Relaxed structures: Co2NiCuAl4

One point defect at a time was put into Co2NiCuAl4: Co vacancy; Ni vacancy. The perfect cell has 32 atoms. Its lattice was held, and the atoms relaxed.

Co2NiCuAl4 (P4/mmm), spin-polarized, relaxed in r2SCAN:
{"group": "P4/mmm", "cell": {"a": 5.712, "c": 2.922}, "sites": [["Al", "4k", 0.2551, 0.2551, 0.5], ["Co", "2f", 0, 0.5, 0], ["Cu", "1a", 0, 0, 0], ["Ni", "1c", 0.5, 0.5, 0]]}

A neutral Co vacancy in Co2NiCuAl4 (P4/mmm), 32-atom cell, spin-polarized, relaxed in r2SCAN:
{"group": "Fmmm", "cell": {"a": 11.425, "b": 11.425, "c": 11.689}, "sites": [["Al", "32p", 0.1207, 0.126, 0.1233], ["Al", "32p", 0.1223, 0.1278, 0.3749], ["Co", "4b", 0, 0, 0.5], ["Co", "8e", 0.25, 0.25, 0], ["Co", "8f", 0.25, 0.25, 0.25], ["Co", "8i", 0, 0, 0.2509], ["Cu", "8d", 0.25, 0, 0.25], ["Cu", "8g", 0.2463, 0, 0.5], ["Ni", "8c", 0, 0.25, 0.25], ["Ni", "8h", 0, 0.2469, 0.5]]}

A neutral Co vacancy in Co2NiCuAl4 (P4/mmm), 32-atom cell, spin-polarized, relaxed in PBEsol:
{"group": "Fmmm", "cell": {"a": 11.386, "b": 11.502, "c": 11.502}, "sites": [["Al", "32p", 0.124, 0.1249, 0.3794], ["Al", "32p", 0.1256, 0.1282, 0.1232], ["Co", "4a", 0, 0, 0], ["Co", "8c", 0, 0.25, 0.25], ["Co", "8f", 0.25, 0.25, 0.25], ["Co", "8g", 0.2453, 0, 0], ["Cu", "8d", 0.25, 0, 0.25], ["Cu", "8i", 0, 0, 0.247], ["Ni", "8e", 0.25, 0.25, 0], ["Ni", "8h", 0, 0.2468, 0]]}

A neutral Ni vacancy in Co2NiCuAl4 (P4/mmm), 32-atom cell, spin-polarized, relaxed in r2SCAN:
{"group": "I4/mmm", "cell": {"a": 8.078, "c": 11.689}, "sites": [["Al", "16n", 0, 0.2393, 0.1197], ["Al", "16n", 0, 0.2453, 0.3744], ["Co", "8f", 0.25, 0.25, 0.25], ["Co", "8h", 0.2455, 0.2455, 0.5], ["Cu", "4c", 0, 0.5, 0], ["Cu", "4d", 0, 0.5, 0.25], ["Ni", "2b", 0, 0, 0.5], ["Ni", "4e", 0, 0, 0.2505]]}

A neutral Ni vacancy in Co2NiCuAl4 (P4/mmm), 32-atom cell, spin-polarized, relaxed in PBEsol:
{"group": "I4/mmm", "cell": {"a": 8.133, "c": 11.386}, "sites": [["Al", "16n", 0, 0.2393, 0.121], ["Al", "16n", 0, 0.2468, 0.3738], ["Co", "8f", 0.25, 0.25, 0.25], ["Co", "8h", 0.2456, 0.2456, 0.5], ["Cu", "4c", 0, 0.5, 0], ["Cu", "4d", 0, 0.5, 0.25], ["Ni", "2b", 0, 0, 0.5], ["Ni", "4e", 0, 0, 0.253]]}
